Relaxed structures: CO2

The crystal structure of CO2 at 9 GPa was changed from P6222 to rutile, P41212 or P3221. The composition was held, and the atoms and the lattice relaxed at 9 GPa within each structure's symmetry.

CO2 (P6222), at 9 GPa, relaxed in LDA (our DFT code):
{"group": "P6_222", "cell": {"a": 4.157, "c": 4.584}, "sites": [["C", "3c", 0, 0.5, "2/3"], ["O", "6j", 0.1885, 0.377, 0.5]]}

CO2 (P6222), at 9 GPa, relaxed in r2SCAN+D3(BJ)-ATM (our DFT code):
{"group": "P6_222", "cell": {"a": 4.187, "c": 4.592}, "sites": [["C", "3c", 0, 0.5, "2/3"], ["O", "6j", 0.1888, 0.3775, 0.5]]}

CO2 (P6222), at 9 GPa, relaxed in optB88-vdW (SIESTA):
{"group": "P6_222", "cell": {"a": 4.23, "c": 4.666}, "sites": [["C", "3c", 0, 0.5, "2/3"], ["O", "6j", 0.1853, 0.3707, 0.5]]}

CO2 (P42/mnm), at 9 GPa, relaxed in r2SCAN (our DFT code):
{"group": "P4_2/mnm", "cell": {"a": 4.677, "c": 2.129}, "sites": [["C", "2a", 0, 0, 0], ["O", "4f", 0.1489, 0.8511, 0.5]]}

CO2 (P42/mnm), at 9 GPa, relaxed in PBEsol (VASP):
{"group": "P4_2/mnm", "cell": {"a": 4.607, "c": 2.139}, "sites": [["C", "2a", 0, 0, 0], ["O", "4f", 0.1517, 0.8483, 0.5]]}

CO2 (P42/mnm), at 9 GPa, relaxed in LDA (our DFT code):
{"group": "P4_2/mnm", "cell": {"a": 4.52, "c": 2.125}, "sites": [["C", "2a", 0, 0, 0], ["O", "4f", 0.1531, 0.8469, 0.5]]}

CO2 (P42/mnm), at 9 GPa, relaxed in r2SCAN+D3(BJ)-ATM (our DFT code):
{"group": "P4_2/mnm", "cell": {"a": 4.656, "c": 2.128}, "sites": [["C", "2a", 0, 0, 0], ["O", "4f", 0.1494, 0.8506, 0.5]]}

CO2 (P42/mnm), at 9 GPa, relaxed in optB88-vdW (SIESTA):
{"group": "P4_2/mnm", "cell": {"a": 4.639, "c": 2.166}, "sites": [["C", "2a", 0, 0, 0], ["O", "4f", 0.1529, 0.8471, 0.5]]}

CO2 (P41212), at 9 GPa, relaxed in r2SCAN (our DFT code):
{"group": "P4_12_12", "cell": {"a": 3.96, "c": 5.422}, "sites": [["C", "4a", 0.1816, 0.8184, 0.25], ["O", "8b", 0.1661, 0.2255, 0.7851]]}

CO2 (P41212), at 9 GPa, relaxed in PBEsol (VASP):
{"group": "P4_12_12", "cell": {"a": 3.963, "c": 5.444}, "sites": [["C", "4a", 0.1807, 0.8193, 0.25], ["O", "8b", 0.1675, 0.2251, 0.7848]]}

CO2 (P41212), at 9 GPa, relaxed in LDA (our DFT code):
{"group": "P4_12_12", "cell": {"a": 3.921, "c": 5.371}, "sites": [["C", "4a", 0.179, 0.821, 0.25], ["O", "8b", 0.1695, 0.2246, 0.784]]}

CO2 (P41212), at 9 GPa, relaxed in r2SCAN+D3(BJ)-ATM (our DFT code):
{"group": "P4_12_12", "cell": {"a": 3.955, "c": 5.41}, "sites": [["C", "4a", 0.1812, 0.8188, 0.25], ["O", "8b", 0.1667, 0.2254, 0.7847]]}

CO2 (P41212), at 9 GPa, relaxed in optB88-vdW (SIESTA):
{"group": "P4_12_12", "cell": {"a": 3.993, "c": 5.428}, "sites": [["C", "4a", 0.1792, 0.8208, 0.25], ["O", "8b", 0.1725, 0.2237, 0.7806]]}

CO2 (P3221), at 9 GPa, relaxed in r2SCAN (our DFT code):
{"group": "P3_221", "cell": {"a": 3.956, "c": 4.539}, "sites": [["C", "3a", 0, 0.4605, "1/3"], ["O", "6c", 0.0989, 0.7091, 0.5731]]}

CO2 (P3221), at 9 GPa, relaxed in PBEsol (VASP):
{"group": "P3_221", "cell": {"a": 3.96, "c": 4.551}, "sites": [["C", "3a", 0, 0.4596, "1/3"], ["O", "6c", 0.0976, 0.7082, 0.5737]]}

CO2 (P3221), at 9 GPa, relaxed in LDA (our DFT code):
{"group": "P3_221", "cell": {"a": 3.918, "c": 4.509}, "sites": [["C", "3a", 0, 0.4585, "1/3"], ["O", "6c", 0.0962, 0.707, 0.5741]]}

CO2 (P3221), at 9 GPa, relaxed in r2SCAN+D3(BJ)-ATM (our DFT code):
{"group": "P3_221", "cell": {"a": 3.951, "c": 4.535}, "sites": [["C", "3a", 0, 0.4602, "1/3"], ["O", "6c", 0.0984, 0.7088, 0.5733]]}

CO2 (P3221), at 9 GPa, relaxed in optB88-vdW (SIESTA):
{"group": "P3_221", "cell": {"a": 3.978, "c": 4.599}, "sites": [["C", "3a", 0, 0.4582, "1/3"], ["O", "6c", 0.0912, 0.7055, 0.5763]]}
